Hf2Co3Si4 (P-3m1)

This crystal was built from Ti2Ni3Si4 (P-3m1; itself made from NiSi2 by substitution) by replacing Ti by Hf, then replacing Ni by Co.

Method
Structure relaxed by r2SCAN in the program VASP. Relaxed separately: PBEsol (VASP), the machine-learned potential PET-OMat-S and N12 (VASP).

Computing times, on virtual CPUs of a shared Intel Xeon server
Method | k-points | One run
r2SCAN (VASP) | 10×10×3 | 5.3 min on 2 CPUs
PBEsol (VASP) | 10×10×3 | 2.1 min on 1 CPU
N12 (VASP) | 10×10×3 | 1.9 min on 1 CPU
PET-OMat-S | n/a | under 1 s on 1 CPU
One run is the wall time to compute the 9-atom cell from scratch, at fixed geometry with those k-points, plus any analysis of its bands, orbitals and charges, which differs between methods.

The properties listed below are for a state with no moment on Co. Optical values are for the mean permittivity over polarisations, from direct transitions, broadened by 0.1 eV or more, and lack excitons, local fields and phonons. They have a k-mesh of their own (14×14×4), which can leave them a few per cent off. Free electrons have Gaussian fillings of 0.2 eV here, and an assumed damping of 0.1 eV. In tests on known metals, the reflectance of orange or red light was typically 5 points off, but up to 30 in coloured ones such as copper and gold. In tests on known crystals, the index and extinction at 193 nm were typically 0.1 off, and at times 0.6. N12 is a nonseparable gradient functional of the Minnesota family, fitted to molecules and solids. The density of states is a broadened average over interpolated bands, and can be 20% or more from the value at the Fermi level itself.

Properties
Property | r2SCAN | PBEsol | PET-OMat-S | N12
Formation energy (eV/atom) | −0.328 | −0.458 | −0.380 | −0.507
Volume per atom (Å³) | 14.90 | 14.72 | 15.17 | 14.59
Reflectance at 589 nm (%) | 43.6 | 47.4 | n/a | 49.4
Refractive index at 589 nm | 3.18 | 3.33 | n/a | 3.12
Extinction coefficient at 193 nm | 2.98 | 2.87 | n/a | 2.90
Bulk modulus (GPa) | n/a | n/a | 140 | n/a
Density of states at E_F (states/eV per atom) | 0.60 | 0.70 | n/a | 0.78

It has no band gap in r2SCAN, and the states at the Fermi level are mainly Co d and Hf d.

Stability
At 0 K, PET-OMat-S finds no imaginary vibration in a supercell of 36 atoms.

Structure
data_Hf2Co3Si4
_symmetry_space_group_name_H-M 'P-3m1'
_symmetry_Int_Tables_number 164
_cell_length_a 3.862
_cell_length_b 3.862
_cell_length_c 10.378
_cell_angle_alpha 90
_cell_angle_beta 90
_cell_angle_gamma 120
loop_
_atom_site_label
_atom_site_fract_x
_atom_site_fract_y
_atom_site_fract_z
Si1 0 0 0.2776
Si2 0.6667 0.3333 0.4296
Hf1 0.3333 0.6667 0.107
Co1 0.6667 0.3333 0.2096
Co2 0 0 0.5